Relaxed structures: Zr3AlCN

One point defect at a time was put into Zr3AlCN: C vacancy; Zr vacancy (next to 3 C). The perfect cell has 36 atoms. Its lattice was held, and the atoms relaxed.

Zr3AlCN (P-3m1), relaxed in PBEsol:
{"group": "P-3m1", "cell": {"a": 3.27, "c": 19.606}, "sites": [["Al", "2c", 0, 0, 0.2469], ["C", "2d", "1/3", "2/3", 0.5716], ["N", "2d", "1/3", "2/3", 0.9334], ["Zr", "1a", 0, 0, 0], ["Zr", "1b", 0, 0, 0.5], ["Zr", "2d", "1/3", "2/3", 0.1297], ["Zr", "2d", "1/3", "2/3", 0.3678]]}

A neutral C vacancy in Zr3AlCN (P-3m1), 36-atom cell, relaxed in PBEsol:
{"group": "P31m", "cell": {"a": 5.663, "c": 19.606}, "sites": [["Al", "3c", 0, 0.3314, 0.2466], ["Al", "3c", 0, 0.3369, 0.7532], ["C", "2b", "1/3", "2/3", 0.5715], ["C", "3c", 0, 0.6661, 0.4293], ["N", "1a", 0, 0, 0.9332], ["N", "2b", "1/3", "2/3", 0.9335], ["N", "3c", 0, 0.6663, 0.0665], ["Zr", "1a", 0, 0, 0.1293], ["Zr", "1a", 0, 0, 0.3683], ["Zr", "2b", "1/3", "2/3", 0.1297], ["Zr", "2b", "1/3", "2/3", 0.3664], ["Zr", "3c", 0, 0.3336, 0.9999], ["Zr", "3c", 0, 0.3442, 0.4983], ["Zr", "3c", 0, 0.6587, 0.6345], ["Zr", "3c", 0, 0.6668, 0.8701]]}

A neutral C vacancy in Zr3AlCN (P-3m1), 36-atom cell, relaxed in r2SCAN:
{"group": "P31m", "cell": {"a": 5.701, "c": 19.77}, "sites": [["Al", "3c", 0, 0.3315, 0.7534], ["Al", "3c", 0, 0.3378, 0.2467], ["C", "2b", "1/3", "2/3", 0.4285], ["C", "3c", 0, 0.6659, 0.571], ["N", "1a", 0, 0, 0.0659], ["N", "2b", "1/3", "2/3", 0.0655], ["N", "3c", 0, 0.6663, 0.9343], ["Zr", "1a", 0, 0, 0.6319], ["Zr", "1a", 0, 0, 0.8697], ["Zr", "2b", "1/3", "2/3", 0.634], ["Zr", "2b", "1/3", "2/3", 0.8693], ["Zr", "3c", 0, 0.3336, 0.0001], ["Zr", "3c", 0, 0.3451, 0.5018], ["Zr", "3c", 0, 0.6572, 0.3651], ["Zr", "3c", 0, 0.6668, 0.1308]]}

A neutral Zr vacancy (next to 3 C) in Zr3AlCN (P-3m1), 36-atom cell, relaxed in PBEsol:
{"group": "P31m", "cell": {"a": 5.663, "c": 19.606}, "sites": [["Al", "3c", 0, 0.3276, 0.2469], ["Al", "3c", 0, 0.3311, 0.753], ["C", "1a", 0, 0, 0.5692], ["C", "2b", "1/3", "2/3", 0.5721], ["C", "3c", 0, 0.6435, 0.4296], ["N", "1a", 0, 0, 0.9333], ["N", "2b", "1/3", "2/3", 0.9334], ["N", "3c", 0, 0.6653, 0.0663], ["Zr", "1a", 0, 0, 0.1295], ["Zr", "2b", "1/3", "2/3", 0.1301], ["Zr", "2b", "1/3", "2/3", 0.369], ["Zr", "3c", 0, 0.3269, 0.4986], ["Zr", "3c", 0, 0.3333, 0.9999], ["Zr", "3c", 0, 0.6665, 0.6325], ["Zr", "3c", 0, 0.6667, 0.8701]]}
